Relaxed structures: SnO2

The outermost plane of Sn on both faces of a (001) film of SnO2 was replaced by Si, Nb or Hf. The film has 15 atoms in its cell. They relaxed, at the in-plane lattice that an earlier step gave it.

A (001) film of SnO2, about 8 Å thick, relaxed in PBEsol (VASP):
15
Lattice="4.7707 0 0 0 4.7707 0 0 0 19.4331" pbc="T T F"
O 3.764 1.006 6.383
O 1.006 3.764 6.383
Sn 2.385 2.385 6.653
Sn 0 0 8.013
O 1.433 1.433 8.147
O 3.338 3.338 8.147
O 3.85 0.921 9.717
Sn 2.385 2.385 9.717
O 0.921 3.85 9.717
O 1.433 1.433 11.286
O 3.338 3.338 11.286
Sn 0 0 11.42
Sn 2.385 2.385 12.78
O 3.764 1.006 13.05
O 1.006 3.764 13.05

A (001) film of SnO2, about 8 Å thick, relaxed in RPBE (SIESTA):
15
Lattice="4.7707 0 0 0 4.7707 0 0 0 19.4331" pbc="T T F"
O 3.789 0.982 6.173
O 0.982 3.789 6.173
Sn 2.385 2.385 6.488
Sn 0 0 7.93
O 1.447 1.447 8.067
O 3.324 3.324 8.067
O 3.857 0.913 9.717
Sn 2.385 2.385 9.717
O 0.913 3.857 9.717
O 1.447 1.447 11.366
O 3.324 3.324 11.366
Sn 0 0 11.503
Sn 2.385 2.385 12.945
O 3.789 0.982 13.26
O 0.982 3.789 13.26

A (001) film of SnO2, about 8 Å thick, with Si for the outermost Sn, relaxed in PBEsol (VASP):
15
Lattice="4.7707 0 0 0 4.7707 0 0 0 19.6577" pbc="T T F"
O 3.514 1.257 6.67
O 1.257 3.514 6.67
Si 2.385 2.385 7.114
Sn 0 0 8.062
O 1.46 1.46 8.224
O 3.31 3.31 8.224
O 3.862 0.908 9.829
Sn 2.385 2.385 9.829
O 0.908 3.862 9.829
O 1.46 1.46 11.433
O 3.31 3.31 11.433
Sn 0 0 11.596
Si 2.385 2.385 12.544
O 3.514 1.257 12.987
O 1.257 3.514 12.987

A (001) film of SnO2, about 8 Å thick, with Si for the outermost Sn, relaxed in RPBE (SIESTA):
15
Lattice="4.7707 0 0 0 4.7707 0 0 0 19.6577" pbc="T T F"
O 3.507 1.264 6.481
O 1.264 3.507 6.481
Si 2.385 2.385 6.99
Sn 0 0 7.964
O 1.473 1.473 8.149
O 3.297 3.297 8.149
O 3.866 0.904 9.829
Sn 2.385 2.385 9.829
O 0.904 3.866 9.829
O 1.473 1.473 11.509
O 3.297 3.297 11.509
Sn 0 0 11.694
Si 2.385 2.385 12.667
O 3.507 1.264 13.177
O 1.264 3.507 13.177

A (001) film of SnO2, about 8 Å thick, with Nb for the outermost Sn, relaxed in PBEsol (VASP):
15
Lattice="4.7707 0 0 0 4.7707 0 0 0 19.6577" pbc="T T F"
O 3.727 1.043 6.529
O 1.043 3.727 6.529
Nb 2.385 2.385 6.746
Sn 0 0 8.06
O 1.467 1.467 8.109
O 3.304 3.304 8.109
O 3.878 0.892 9.829
Sn 2.385 2.385 9.829
O 0.892 3.878 9.829
O 1.467 1.467 11.548
O 3.304 3.304 11.548
Sn 0 0 11.598
Nb 2.385 2.385 12.911
O 3.727 1.043 13.129
O 1.043 3.727 13.129

A (001) film of SnO2, about 8 Å thick, with Hf for the outermost Sn, relaxed in PBEsol (VASP):
15
Lattice="4.7707 0 0 0 4.7707 0 0 0 19.6577" pbc="T T F"
O 3.775 0.996 6.621
O 0.996 3.775 6.621
Hf 2.385 2.385 6.804
Sn 0 0 8.1
O 1.455 1.455 8.239
O 3.316 3.316 8.239
O 3.851 0.92 9.829
Sn 2.385 2.385 9.829
O 0.92 3.851 9.829
O 1.455 1.455 11.419
O 3.316 3.316 11.419
Sn 0 0 11.558
Hf 2.385 2.385 12.854
O 3.775 0.996 13.037
O 0.996 3.775 13.037

A (001) film of SnO2, about 8 Å thick, with Hf for the outermost Sn, relaxed in RPBE (SIESTA):
15
Lattice="4.7707 0 0 0 4.7707 0 0 0 19.6577" pbc="T T F"
O 3.782 0.989 6.426
O 0.989 3.782 6.426
Hf 2.385 2.385 6.681
Sn 0 0 7.998
O 1.465 1.465 8.162
O 3.306 3.306 8.162
O 3.858 0.912 9.829
Sn 2.385 2.385 9.829
O 0.912 3.858 9.829
O 1.465 1.465 11.496
O 3.306 3.306 11.496
Sn 0 0 11.66
Hf 2.385 2.385 12.976
O 3.782 0.989 13.231
O 0.989 3.782 13.231
